Ca2MnI6 (P-31m)

The starting structure is a calculated one from the Alexandria database (agm005716382).

Method
Structure relaxed by r2SCAN+rVV10 in our DFT code. Also run on that structure: the hybrid HSE06 (VASP). Relaxed separately: rVV10 (our DFT code).

Computing times, on virtual CPUs of a shared AMD EPYC server
Method | k-points | One run
r2SCAN+rVV10 (our DFT code) | 4×4×4 | 68 s on 2 CPUs
r2SCAN+rVV10 (VASP) | 4×4×4 | not given
rVV10 (our DFT code) | 4×4×4 | 74 s on 1 CPU
r2SCAN (VASP) | 4×4×4 | not given
r2SCAN+rVV10+SOC (VASP) | 4×4×4 | not given
HLE17 (VASP) | 4×4×4 | not given
HSE06 (VASP) | 2×2×2 | not given
HISS (our DFT code) | 2×2×2 | 73 s on 2 CPUs
HSE06+BSE (VASP) | 4×4×4 | not given
PBEsol+DMFT (w2dynamics) | 6×6×6 | not given
One run is the wall time to compute the 9-atom cell from scratch, at fixed geometry with those k-points, plus any analysis of its bands, orbitals and charges, which differs between methods. The time of a method with +BSE in its name includes its semilocal bands and screening, but not the run whose gap it borrows. DMFT's k-points and times are for primitive cells, which can have fewer atoms, and one run covers its bands and all the iterations of its loop.

Spin-orbit coupling is left out of the properties listed below, though the crystal holds I. The formation energy's elemental references include the I2 molecule and antiferromagnetic fcc Mn. Bulk Ca2MnI6 was computed with parallel spins. At its relaxed geometry under rVV10, the lower of two antiparallel starts ends within 15 meV per magnetic atom, so the true order is left open.

Structure
The crystal is trigonal (P-31m). Its primitive cell in extended XYZ format, in Å:
9
Lattice="7.5443 0 0 -3.7722 6.5336 0 0 0 6.9564" pbc="T T T"
Ca 0 4.356 0
Ca 3.772 2.178 0
Mn 0 0 0
I 2.374 0 1.73
I 5.171 0 5.226
I -1.187 2.056 1.73
I -2.585 4.478 5.226
I 2.585 4.478 1.73
I 1.187 2.056 5.226

Properties
Property | r2SCAN+rVV10 | HSE06 | rVV10
Band gap (eV) | 2.86 | 4.06 | 1.69
Formation energy (eV/atom) | −1.769 | n/a | −1.559
Spin moment per atom (μB) | 0.56 | 0.56 | 0.56
Volume per atom (Å³) | 38.10 | n/a | 38.00
Bulk modulus (GPa) | n/a | n/a | 17
Shear modulus (GPa) | n/a | n/a | 9

In r2SCAN+rVV10 the valence edge is mainly I p and Mn d; the conduction edge is mainly Mn d. Local-orbital LDA in the program SIESTA disagrees on the volume per atom, giving 34.65 Å³. Dynamical mean-field theory (PBEsol+DMFT in w2dynamics; U = 6.8 eV and J = 0.76 eV on Mn d; a static U of 3 eV on I p) describes the paramagnet at 600 K. Such results depend on U and J, and a gap is typically 0.6 eV off. The paramagnet is an insulator, whose states are 31% Mn d just below the gap and 3% just above. It has a gap of about 4.0 eV and unscreened d moments of up to 4.9 μB. Excitons were added by the Bethe-Salpeter equation (HSE06+BSE, in VASP), on r2SCAN bands moved rigidly to the gap of HSE06. In tests, such excitons' binding energies lay 10 to 90% above those of published calculations. The ions are held still. In a polar crystal their screening weakens the real binding, at times severalfold if it is well under 1 eV. In a magnet the binding energy is rough, and excitons that flip a spin are left out. The equation's k-mesh and limited bands can put its refractive index 5% off, or 10% near the absorption edge. HSE06's gap is often 1 to 3 eV too narrow in a wide-gap crystal, and about 1 eV in a thin film, which puts the excitons too low by as much, and an index up to 15% too high. In HSE06+BSE, the lowest direct exciton's binding energy is 0.93 eV, the lowest bright exciton's energy is 3.58 eV and the mean refractive index at 589 nm is 2.07. The binding energy counts from the smallest direct gap, and that exciton is bright.

Stability
At 0 K, r2SCAN+rVV10 finds no imaginary vibration at the zone centre.